Relaxed structures: Cd2Hg4S3Te3

The amount of Ga in Cd2Hg4S3Te3 was varied, by putting it in place of one Hg atom (site 4 of 4) in cells of 36 and 12 atoms. In each cell the atoms and the lattice relaxed.

Ga substituting for Hg (site 4 of 4) in Cd2Hg4S3Te3 (P3m1), 8.33% Ga, relaxed in PBEsol (VASP):
{"group": "P31m", "cell": {"a": 7.585, "c": 21.296}, "sites": [["Cd", "3c", 0, 0.3357, 0.6567], ["Cd", "3c", 0, 0.6648, 0.8072], ["Ga", "1a", 0, 0, 0.5095], ["Hg", "1a", 0, 0, 0.9936], ["Hg", "2b", "1/3", "2/3", 0.5067], ["Hg", "2b", "1/3", "2/3", 0.9921], ["Hg", "3c", 0, 0.3347, 0.1762], ["Hg", "3c", 0, 0.6842, 0.3593], ["S", "1a", 0, 0, 0.6192], ["S", "2b", "1/3", "2/3", 0.628], ["S", "3c", 0, 0.3309, 0.7755], ["S", "3c", 0, 0.6982, 0.4798], ["Te", "1a", 0, 0, 0.1243], ["Te", "2b", "1/3", "2/3", 0.1226], ["Te", "3c", 0, 0.3456, 0.3072], ["Te", "3c", 0, 0.6674, 0.9395]]}

Ga substituting for Hg (site 4 of 4) in Cd2Hg4S3Te3 (P3m1), 25% Ga, relaxed in PBEsol (VASP):
12
Lattice="4.3882 0 0 -2.1941 3.8003 0 0 0 20.9414" pbc="T T T"
Te 0 0 2.617
Hg 0 2.534 3.741
Te 0 2.534 6.528
Hg 2.194 1.267 7.637
S 2.194 1.267 10.196
Ga 0 0 10.578
S 0 0 12.981
Cd 0 2.534 13.639
S 0 2.534 16.167
Cd 2.194 1.267 16.839
Te 2.194 1.267 19.653
Hg 0 0 20.778
